Crystal record: LaY5SbAs5 (P1)

This crystal was modelled from LaY5Sb6 (C2/m) by replacing 83.3% of the Sb by As in an ordered pattern.

We optimised the atoms and lattice with plane-wave r2SCAN in VASP. For comparison we relaxed it with PBEsol (Quantum ESPRESSO) and the machine-learned potential PET-OMAD-S.

Computing times, on virtual CPUs of a shared Intel Xeon server
Method | k-points | One run
r2SCAN (VASP) | 6×6×5 | not given
r2SCAN (GPAW) | 6×6×5 | 33 min on 8 CPUs
PBEsol (Quantum ESPRESSO) | 6×6×5 | not given
MS-PBEl (VASP) | 6×6×5 | not given
PET-OMAD-S | n/a | under 1 s on 1 CPU
One run is the wall time to compute the 12-atom cell from scratch, at fixed geometry with those k-points, plus any analysis of its bands, orbitals and charges, which differs between methods.

The density of states is a broadened average over interpolated bands, and can be 20% or more from the value at the Fermi level itself.

The crystal is triclinic (P1). Its primitive cell in POSCAR format:
LaY5SbAs5
1.0
3.6486 -6.3167 0.0058
3.6473 6.3159 -0.0013
-2.4348 -0.0036 6.8721
Y As Sb La
5 5 1 1
Direct
0.5 0.4881 0.4957
0.6694 0.3446 0.0056
0.3256 0.6591 0.0056
0.8441 0.1749 0.4957
0.1513 0.8318 0.4941
0.2557 0.2557 0.7458
0.7415 0.7457 0.2534
0.9148 0.5749 0.7456
0.0847 0.4255 0.2543
0.428 0.0831 0.2552
0.5735 0.9146 0.7444
0.0113 0.0019 0.0046

At 0 K, PET-OMAD-S finds no imaginary vibration at the zone centre. Its r2SCAN energy of mixing from LaY5Sb6 and LaY5As6 in the C2/m structure is +17 meV/atom.

Method | Formation energy (eV/atom) | Volume per atom (Å³) | Bulk modulus (GPa) | Density of states within 0.4 eV of E_F (states/eV per atom)
r2SCAN | −1.747 | 26.40 | n/a | 0.10
PBEsol | −1.497 | 25.34 | n/a | 0.16
PET-OMAD-S | −1.470 | 25.41 | 73 | n/a

It has no band gap in r2SCAN, and the states at the Fermi level are mainly Y d and As p.